Computed properties of Sn2Cl3Br (Cmcm)

This crystal was modelled from Sn2F3I (Cmcm) by replacing I by Br, then replacing F by Cl.

Method
The geometry is from r2SCAN+rVV10 (our DFT code, 500 eV cutoff) under symmetry constraints. Single-point runs followed with the hybrid HSE06 (VASP). Values from rVV10 (our DFT code) follow a separate relaxation.

Computing times, on virtual CPUs of a shared AMD EPYC server
Method | k-points | One run
r2SCAN+rVV10 (our DFT code) | 5×5×2 | 46 s on 2 CPUs
rVV10 (our DFT code) | 5×5×2 | 46 s on 1 CPU
r2SCAN (GPAW) | 5×5×2 | not given
r2SCANh (our DFT code) | 3×3×1 | 62 s on 1 CPU
HSE06 (VASP) | 3×3×1 | not given
HSE06+BSE (VASP) | 6×6×3 | not given
One run is the wall time to compute the 12-atom cell from scratch, at fixed geometry with those k-points, plus any analysis of its bands, orbitals and charges, which differs between methods. The time of a method with +BSE in its name includes its semilocal bands and screening, but not the run whose gap it borrows.

An atom moved by 1.2 Å as the cell relaxed, so its bonds may not be those that it was built with. The cell's proportions changed by 72% as it relaxed. A machine-learned potential finds that this structure, once disturbed, distorts and gains at least 70 meV per atom. The formation energy's elemental references include the Br2 molecule.

Structure
{"space_group": "Cmcm (No. 63)", "abc_angstrom": [4.532, 12.447, 14.165], "angles": [90, 90, 90], "sites": [["Cl", "4c", 0, 0.6966, 0.25], ["Cl", "8f", 0, 0.648, 0.021], ["Sn", "8f", 0, 0.1629, 0.6124], ["Br", "4c", 0, 0.4153, 0.25]]}

Properties
Property | r2SCAN+rVV10 | HSE06 | rVV10
Band gap (eV) | 3.01 | 3.55 | 2.55
Formation energy (eV/atom) | −1.046 | n/a | −1.092
Volume per atom (Å³) | 33.29 | n/a | 33.60
Harmonic-mean hole mass (m_e) | 1.57 | n/a | 1.51

In r2SCAN+rVV10 the gap is nearly direct; the valence edge is mainly Cl p, Sn s and Br p; the conduction edge is mainly Sn p. Local-orbital LDA in the program SIESTA disagrees on the volume per atom, giving 30.57 Å³. Excitons were added by the Bethe-Salpeter equation (HSE06+BSE, in VASP), on r2SCAN bands moved rigidly to the gap of HSE06. In tests, such excitons' binding energies lay 10 to 90% above those of published calculations. The ions are held still. In a polar crystal their screening weakens the real binding, at times severalfold if it is well under 1 eV. The equation's k-mesh and limited bands can put its refractive index 5% off, or 10% near the absorption edge. HSE06's gap is often 1 to 3 eV too narrow in a wide-gap crystal, and about 1 eV in a thin film, which puts the excitons too low by as much, and an index up to 15% too high. In HSE06+BSE, the lowest direct exciton's binding energy is 0.52 eV, the lowest bright exciton's energy is 3.11 eV and the mean refractive index at 589 nm is 2.49. The binding energy counts from the smallest direct gap, and that exciton is dark or weak.

Stability
At 0 K, r2SCAN+rVV10 finds a vibration that is very soft or unstable, though rVV10 in the program Quantum ESPRESSO finds no imaginary vibration at the zone centre.